Relaxed structures: Hf2ZrTiO8

In Hf2ZrTiO8, every Zr atom was replaced by V, Ge, Nb or Mo. Each began in the structure of Hf2ZrTiO8, and the atoms and the lattice relaxed within its symmetry.

Hf2GeTiO8 (P-4m2), unstable to distortion according to a learned potential, relaxed in PBEsol (VASP):
{"group": "P-4m2", "cell": {"a": 3.446, "c": 10.438}, "sites": [["Ge", "1d", 0, 0, 0.5], ["Hf", "2f", 0.5, 0.5, 0.2471], ["O", "2g", 0, 0.5, 0.0847], ["O", "2g", 0, 0.5, 0.3411], ["O", "2g", 0, 0.5, 0.5837], ["O", "2g", 0, 0.5, 0.8474], ["Ti", "1a", 0, 0, 0]]}

Hf2GeTiO8 (P-4m2), held on the lattice of Hf2ZrTiO8, relaxed in PBEsol (VASP):
{"group": "P-4m2", "cell": {"a": 3.52, "c": 10.265}, "sites": [["Ge", "1d", 0, 0, 0.5], ["Hf", "2f", 0.5, 0.5, 0.2473], ["O", "2g", 0, 0.5, 0.0848], ["O", "2g", 0, 0.5, 0.3404], ["O", "2g", 0, 0.5, 0.5854], ["O", "2g", 0, 0.5, 0.8462], ["Ti", "1a", 0, 0, 0]]}
